Crystal record: In3SbS4 (I-42m)

This crystal was modelled from Cu3SbS4 (I-42m) by replacing Cu by In.

Method
Structure relaxed by PBEsol in the program VASP. Relaxed separately: the machine-learned potential MACE-MPA-0.

Computing times, on virtual CPUs of a shared server
Method | k-points | One run
PBEsol (VASP) | 10×10×10 | 3.2 min on 16 CPUs
MACE-MPA-0 | n/a | under 1 s on 1 CPU
One run is the wall time to compute the 8-atom cell from scratch, at fixed geometry with those k-points, plus any analysis of its bands, orbitals and charges, which differs between methods.

The cell's proportions changed by 42% as it relaxed. A machine-learned potential finds that this structure, once disturbed, distorts and gains at least 149 meV per atom. The formation energy's elemental references include the S8 molecule.

Properties
Property | PBEsol | MACE-MPA-0
Band gap (eV) | 0.07 | n/a
Formation energy (eV/atom) | −0.155 | −0.203
Volume per atom (Å³) | 29.22 | 32.30

Stability
At 0 K, MACE-MPA-0 finds it unstable, with imaginary vibration at the zone centre (down to 58i cm⁻¹).

Structure
The crystal is tetragonal (I-42m). Its primitive cell in POSCAR format:
In3SbS4
1.0
-2.7457 2.7457 7.7506
2.7457 -2.7457 7.7506
2.7457 2.7457 -7.7506
S In Sb
4 3 1
Direct
0.1523 0.1523 0.5192
0.8477 0.367 0
0.367 0.8477 0
0.633 0.633 0.4808
0.25 0.75 0.5
0.75 0.25 0.5
0.5 0.5 0
0 0 0

In has 4 S at 2.50 to 2.94 Å; Sb has 4 S at 2.61 Å.